Relaxed structures: InGaPAs

In InGaPAs, every Ga atom was replaced by B or Al. Each began in the structure of InGaPAs, and the atoms and the lattice relaxed within its symmetry.

InBPAs (P3m1), unstable to distortion according to a learned potential, relaxed in PBE (Quantum ESPRESSO) (doubtful):
{"group": "P3m1", "cell": {"a": 3.192, "c": 25.268}, "sites": [["As", "1a", 0, 0, 0.6941], ["As", "1b", "1/3", "2/3", 0.5823], ["As", "1b", "1/3", "2/3", 0.9247], ["B", "1b", "1/3", "2/3", 0.0086], ["B", "1b", "1/3", "2/3", 0.3288], ["B", "1b", "1/3", "2/3", 0.6636], ["In", "1a", 0, 0, 0.1408], ["In", "1a", 0, 0, 0.4627], ["In", "1a", 0, 0, 0.8067], ["P", "1a", 0, 0, 0.0322], ["P", "1a", 0, 0, 0.3541], ["P", "1b", "1/3", "2/3", 0.2514]]}

InAlPAs (P3m1), relaxed in PBE (Quantum ESPRESSO):
{"group": "P3m1", "cell": {"a": 4.114, "c": 20.389}, "sites": [["Al", "1b", "1/3", "2/3", 0.0073], ["Al", "1b", "1/3", "2/3", 0.3308], ["Al", "1b", "1/3", "2/3", 0.6648], ["As", "1a", 0, 0, 0.7034], ["As", "1b", "1/3", "2/3", 0.5434], ["As", "1b", "1/3", "2/3", 0.8859], ["In", "1a", 0, 0, 0.1683], ["In", "1a", 0, 0, 0.4917], ["In", "1a", 0, 0, 0.8343], ["P", "1a", 0, 0, 0.0412], ["P", "1a", 0, 0, 0.365], ["P", "1b", "1/3", "2/3", 0.2138]]}

InAlPAs (P3m1), held on the lattice of InGaPAs, relaxed in PBE (Quantum ESPRESSO):
{"group": "P3m1", "cell": {"a": 4.124, "c": 20.496}, "sites": [["Al", "1b", "1/3", "2/3", 0.0072], ["Al", "1b", "1/3", "2/3", 0.3307], ["Al", "1b", "1/3", "2/3", 0.6646], ["As", "1a", 0, 0, 0.7035], ["As", "1b", "1/3", "2/3", 0.5434], ["As", "1b", "1/3", "2/3", 0.8859], ["In", "1a", 0, 0, 0.1683], ["In", "1a", 0, 0, 0.4917], ["In", "1a", 0, 0, 0.8344], ["P", "1a", 0, 0, 0.0413], ["P", "1a", 0, 0, 0.3651], ["P", "1b", "1/3", "2/3", 0.2139]]}
